Relaxed structures: MoN

In MoN, one Mo atom in 16 (site 1 of 2) was replaced by Ti or Cr. All runs used one cell of 32 atoms, in which the atoms and the lattice relaxed.

Ti substituting for Mo (site 1 of 2) in MoN (P63/mmc), 1 in 16, relaxed in PBE (VASP):
{"group": "P-6m2", "cell": {"a": 5.715, "c": 11.386}, "sites": [["Mo", "1b", 0, 0, 0.5], ["Mo", "2g", 0, 0, 0.2472], ["Mo", "3j", 0.5003, 0.0005, 0], ["Mo", "3k", 0.5002, 0.0004, 0.5], ["Mo", "6n", 0.0024, 0.5012, 0.2491], ["N", "2h", "1/3", "2/3", 0.3794], ["N", "2i", "2/3", "1/3", 0.1201], ["N", "6n", 0.1655, 0.331, 0.1205], ["N", "6n", 0.3337, 0.1669, 0.3794], ["Ti", "1a", 0, 0, 0]]}

Cr substituting for Mo (site 1 of 2) in MoN (P63/mmc), 1 in 16, relaxed in PBE (VASP) (doubtful):
{"group": "P-6m2", "cell": {"a": 5.698, "c": 11.368}, "sites": [["Cr", "1a", 0, 0, 0], ["Mo", "1b", 0, 0, 0.5], ["Mo", "2g", 0, 0, 0.246], ["Mo", "3j", 0.0001, 0.5, 0], ["Mo", "3k", 0.5002, 0.0005, 0.5], ["Mo", "6n", 0.5004, 0.0008, 0.2489], ["N", "2h", "1/3", "2/3", 0.3786], ["N", "2i", "2/3", "1/3", 0.1192], ["N", "6n", 0.1643, 0.3286, 0.119], ["N", "6n", 0.3332, 0.1666, 0.379]]}
